Relaxed structures: InGa3Al2N6

Biaxial strain was applied to InGa3Al2N6 in the (001) plane. Positive strain is tensile. Indices refer to the conventional cell of the ordered crystal (C222). The atoms and the rest of the lattice relaxed, so that the only stress is the imposed one.

InGa3Al2N6 (C222), relaxed in LDA (CP2K):
{"group": "C222", "cell": {"a": 4.515, "b": 13.525, "c": 4.507}, "sites": [["Al", "4g", 0, 0.329, 0], ["Ga", "2a", 0, 0, 0], ["Ga", "4h", 0, 0.17, 0.5], ["In", "2c", 0, 0.5, 0.5], ["N", "4k", 0.25, 0.25, 0.2425], ["N", "8l", 0.2408, 0.0921, 0.7721]]}

InGa3Al2N6 (C222), -1% biaxial strain in the (001) plane, relaxed in r2SCAN (our DFT code):
{"group": "C222", "cell": {"a": 4.493, "b": 13.47, "c": 4.586}, "sites": [["Al", "4g", 0, 0.329, 0], ["Ga", "2a", 0, 0, 0], ["Ga", "4h", 0, 0.1701, 0.5], ["In", "2c", 0, 0.5, 0.5], ["N", "4k", 0.25, 0.25, 0.2435], ["N", "8l", 0.2402, 0.0921, 0.7717]]}

InGa3Al2N6 (C222), -1% biaxial strain in the (001) plane, relaxed in PBEsol (our DFT code):
{"group": "C222", "cell": {"a": 4.498, "b": 13.465, "c": 4.585}, "sites": [["Al", "4g", 0, 0.3291, 0], ["Ga", "2a", 0, 0, 0], ["Ga", "4h", 0, 0.17, 0.5], ["In", "2c", 0, 0.5, 0.5], ["N", "4k", 0.25, 0.25, 0.2442], ["N", "8l", 0.2399, 0.0919, 0.7713]]}

InGa3Al2N6 (C222), -1% biaxial strain in the (001) plane, relaxed in LDA (CP2K):
{"group": "C222", "cell": {"a": 4.47, "b": 13.39, "c": 4.556}, "sites": [["Al", "4g", 0, 0.3289, 0], ["Ga", "2a", 0, 0, 0], ["Ga", "4h", 0, 0.1701, 0.5], ["In", "2c", 0, 0.5, 0.5], ["N", "4k", 0.25, 0.25, 0.2428], ["N", "8l", 0.2407, 0.0922, 0.7719]]}

InGa3Al2N6 (C222), -2% biaxial strain in the (001) plane, relaxed in r2SCAN (our DFT code):
{"group": "C222", "cell": {"a": 4.448, "b": 13.334, "c": 4.634}, "sites": [["Al", "4g", 0, 0.3289, 0], ["Ga", "2a", 0, 0, 0], ["Ga", "4h", 0, 0.1702, 0.5], ["In", "2c", 0, 0.5, 0.5], ["N", "4k", 0.25, 0.25, 0.2438], ["N", "8l", 0.2401, 0.0922, 0.7715]]}

InGa3Al2N6 (C222), -2% biaxial strain in the (001) plane, relaxed in PBEsol (our DFT code):
{"group": "C222", "cell": {"a": 4.453, "b": 13.329, "c": 4.634}, "sites": [["Al", "4g", 0, 0.329, 0], ["Ga", "2a", 0, 0, 0], ["Ga", "4h", 0, 0.17, 0.5], ["In", "2c", 0, 0.5, 0.5], ["N", "4k", 0.25, 0.25, 0.2444], ["N", "8l", 0.2398, 0.092, 0.771]]}

InGa3Al2N6 (C222), -2% biaxial strain in the (001) plane, relaxed in LDA (CP2K):
{"group": "C222", "cell": {"a": 4.424, "b": 13.254, "c": 4.605}, "sites": [["Al", "4g", 0, 0.3289, 0], ["Ga", "2a", 0, 0, 0], ["Ga", "4h", 0, 0.1702, 0.5], ["In", "2c", 0, 0.5, 0.5], ["N", "4k", 0.25, 0.25, 0.243], ["N", "8l", 0.2407, 0.0923, 0.7716]]}

InGa3Al2N6 (C222), -3% biaxial strain in the (001) plane, relaxed in r2SCAN (our DFT code):
{"group": "C222", "cell": {"a": 4.402, "b": 13.198, "c": 4.68}, "sites": [["Al", "4g", 0, 0.3289, 0], ["Ga", "2a", 0, 0, 0], ["Ga", "4h", 0, 0.1702, 0.5], ["In", "2c", 0, 0.5, 0.5], ["N", "4k", 0.25, 0.25, 0.244], ["N", "8l", 0.24, 0.0923, 0.7712]]}

InGa3Al2N6 (C222), -3% biaxial strain in the (001) plane, relaxed in PBEsol (our DFT code):
{"group": "C222", "cell": {"a": 4.407, "b": 13.193, "c": 4.682}, "sites": [["Al", "4g", 0, 0.3289, 0], ["Ga", "2a", 0, 0, 0], ["Ga", "4h", 0, 0.1701, 0.5], ["In", "2c", 0, 0.5, 0.5], ["N", "4k", 0.25, 0.25, 0.2446], ["N", "8l", 0.2397, 0.0921, 0.7708]]}

InGa3Al2N6 (C222), -3% biaxial strain in the (001) plane, relaxed in LDA (CP2K):
{"group": "C222", "cell": {"a": 4.379, "b": 13.119, "c": 4.652}, "sites": [["Al", "4g", 0, 0.3288, 0], ["Ga", "2a", 0, 0, 0], ["Ga", "4h", 0, 0.1702, 0.5], ["In", "2c", 0, 0.5, 0.5], ["N", "4k", 0.25, 0.25, 0.2432], ["N", "8l", 0.2406, 0.0924, 0.7714]]}

InGa3Al2N6 (C222), -3% biaxial strain in the (001) plane, other dimensions held, relaxed in r2SCAN (our DFT code):
{"group": "C222", "cell": {"a": 4.402, "b": 13.198, "c": 4.536}, "sites": [["Al", "4g", 0, 0.3287, 0], ["Ga", "2a", 0, 0, 0], ["Ga", "4h", 0, 0.1701, 0.5], ["In", "2c", 0, 0.5, 0.5], ["N", "4k", 0.25, 0.25, 0.2437], ["N", "8l", 0.24, 0.0923, 0.772]]}

InGa3Al2N6 (C222), -3% biaxial strain in the (001) plane, other dimensions held, relaxed in PBEsol (our DFT code):
{"group": "C222", "cell": {"a": 4.407, "b": 13.193, "c": 4.534}, "sites": [["Al", "4g", 0, 0.3288, 0], ["Ga", "2a", 0, 0, 0], ["Ga", "4h", 0, 0.17, 0.5], ["In", "2c", 0, 0.5, 0.5], ["N", "4k", 0.25, 0.25, 0.2443], ["N", "8l", 0.2397, 0.0921, 0.7716]]}

InGa3Al2N6 (C222), -3% biaxial strain in the (001) plane, other dimensions held, relaxed in LDA (CP2K):
{"group": "C222", "cell": {"a": 4.379, "b": 13.119, "c": 4.507}, "sites": [["Al", "4g", 0, 0.3287, 0], ["Ga", "2a", 0, 0, 0], ["Ga", "4h", 0, 0.1702, 0.5], ["In", "2c", 0, 0.5, 0.5], ["N", "4k", 0.25, 0.25, 0.2427], ["N", "8l", 0.2406, 0.0925, 0.7724]]}
